Crystal record: TaNb2CN2 (Amm2)

The starting structure is that of NbN (P-6m2), with 1/3 of the Nb replaced by Ta and 1/3 of the N replaced by C in one ordered arrangement.

The geometry is from r2SCAN (our DFT code, 500 eV cutoff) under symmetry constraints. Values from PBEsol (our DFT code) follow a separate relaxation.

Computing times, on virtual CPUs of a shared AMD EPYC server
Method | k-points | One run
r2SCAN (our DFT code) | 14×9×9 | 1.7 min on 1 CPU
PBEsol (our DFT code) | 14×9×9 | 59 s on 1 CPU
rMS-RPBEl (VASP) | 14×9×9 | not given
LAK (VASP) | 14×9×9 | not given
HSE06 (our DFT code) | 11×7×7 | 2.6 min on 4 CPUs
HSE12s+SOC (our DFT code) | 11×7×7 | 6.2 min on 12 CPUs
RPA@r2SCAN (VASP) | n/a | not given
PBEsol+DMFT (w2dynamics) | 16×10×10 | not given
One run is the wall time to compute the 6-atom cell from scratch, at fixed geometry with those k-points, plus any analysis of its bands, orbitals and charges, which differs between methods. The RPA's time for a cell covers about twenty starts of its program, on the primitive cell and several k-meshes, which count as one run. DMFT's k-points and times are for primitive cells, which can have fewer atoms, and one run covers its bands and all the iterations of its loop.

The formation energy's elemental references include diamond-cubic C. The plasma energy is the unscreened one, from the bands' slopes on the Fermi surface, which was sampled on a fine grid of its own, and not on the k-mesh. It is not the plasmon's energy, which is shifted by transitions between bands. Among metals that have been measured, Drude fits to optical data mostly come within 10% of such values for simple and noble metals. They are up to about 40% lower for transition metals and their compounds, and lower still for strongly correlated ones. The mean over directions is a root mean square. Spin-orbit coupling can matter with Ta: in tests on metals with 5d elements, it lowered the plasma energy by 5% typically and 17% at most. The resistivity is only the part that phonons cause in a perfect, ordered crystal, by the Boltzmann equation with harmonic phonons and no thermal expansion. In tests, half of 74 compounds measured 1.1 to 2 times r2SCAN's value, or 1.2 to 2.1 times PBEsol's, in part from their defects. A quarter measured more, carbides often several times as much, and a few about a third less than was computed. Spin-orbit coupling is left out, and can matter with Ta: in tests with Ta, W, Re, Ir and Pt, leaving it out put the resistivity 4 to 36% low. The mean over directions is the inverse of the mean conductivity, and is near a polycrystal's value.

The crystal is orthorhombic (Amm2). Its primitive cell in fractional coordinates:
a, b, c = 2.862, 5.164, 5.164 Å; α, β, γ = 119.91°, 90°, 90°
C 0 0.3296 0.3296
N 0 0.6712 0.9995
N 0 0.9995 0.6712
Nb 0.5 0.6666 0.3333
Nb 0.5 0.3333 0.6666
Ta 0.5 0.9998 0.9998

Property | r2SCAN | PBEsol
Formation energy (eV/atom) | −1.014 | −1.004
Volume per atom (Å³) | 11.03 | 10.83
Resistivity from phonons at 300 K (mean over directions), in μΩ cm | 26.8 | 22.7
Drude plasma energy (mean over directions), in eV | 3.73 | 3.66

It has no band gap in r2SCAN, and the states at the Fermi level are mainly Nb d and Ta d. It has none in HSE06 or HSE12s+SOC either. Dynamical mean-field theory (PBEsol+DMFT in w2dynamics; U = 3.1 eV and J = 0.48 eV on Nb d; a static U of 6 eV on N p) describes the paramagnet at 600 K. Such results depend on U and J, and some true Mott insulators stay metals. The paramagnet is a Fermi liquid. It has a mass enhancement of 1.1 and no large unscreened d moment.

At 0 K, r2SCAN finds no imaginary vibration in a supercell of 72 atoms. The RPA's numerical error is about 5 meV per atom in a crystal with a clear gap and 15 in one without, or at times three times that, so it doesn't resolve smaller differences. In RPA@r2SCAN (VASP), at the r2SCAN geometry, this crystal's formation energy from the elements is −0.937 eV/atom.